Computed properties of Ni3Co3Ga2 (Pmmm)

This crystal was modelled from Ni3Cu3Ga2 (Pmmm) by replacing Cu by Zn, then replacing Zn by Co.

PBEsol: plane-wave DFT, gave the structure
MACE-MPA-0: machine-learned potential, relaxed for itself

Computing times, on virtual CPUs of a shared AMD EPYC server
Method | k-points | One run
PBEsol | 9×9×5 | 64 s on 1 CPU
MACE-MPA-0 | n/a | under 1 s on 1 CPU
PBEsol+DMFT (w2dynamics) | 10×10×6 | not given
One run is the wall time to compute the 8-atom cell from scratch, at fixed geometry with those k-points, plus any analysis of its bands, orbitals and charges, which differs between methods. DMFT's k-points and times are for primitive cells, which can have fewer atoms, and one run covers its bands and all the iterations of its loop.

The density of states is a broadened average over interpolated bands, and can be 20% or more from the value at the Fermi level itself. Bulk Ni3Co3Ga2 was computed with parallel spins. At its relaxed geometry under PBEsol, the lower of two antiparallel starts ends within 15 meV per magnetic atom, so the true order is left open.

Property | PBEsol | MACE-MPA-0
Formation energy (eV/atom) | −0.183 | −0.154
Spin moment per atom (μB) | 0.60 | n/a
Volume per atom (Å³) | 11.04 | 11.59
Bulk modulus (GPa) | 207 | 162
Density of states at E_F (states/eV per atom) | 1.10 | n/a
Shear modulus (GPa) | 73 | 68
Debye temperature from elasticity (K) | 420 | 409
Highest phonon at Γ (cm⁻¹) | 288 | 239

It has no band gap in PBEsol, and the states at the Fermi level are mainly Co d and Ni d. r2SCAN in a DFT program has no result, as it relaxes the crystal to another structure. The hybrid HSE06 in a DFT program has no result, as it relaxes the parent to another structure. Dynamical mean-field theory (PBEsol+DMFT in w2dynamics; U = 7.3 eV and J = 0.88 eV on Co d; U = 8.5 eV and J = 0.93 eV on Ni d) describes the paramagnet at 600 K. Such results depend on U and J. The paramagnet is a Fermi liquid. It has a mass enhancement of 2.3 and unscreened d moments of up to 0.9 μB.

At 0 K, PBEsol finds no imaginary vibration at the zone centre.

data_Ni3Co3Ga2
_symmetry_space_group_name_H-M 'Pmmm'
_symmetry_Int_Tables_number 47
_cell_length_a 3.46
_cell_length_b 3.611
_cell_length_c 7.07
_cell_angle_alpha 90
_cell_angle_beta 90
_cell_angle_gamma 90
loop_
_atom_site_label
_atom_site_fract_x
_atom_site_fract_y
_atom_site_fract_z
Ni1 0 0 0
Ni2 0 0 0.5
Ni3 0.5 0.5 0
Co1 0.5 0.5 0.5
Co2 0 0.5 0.256
Ga1 0.5 0 0.2478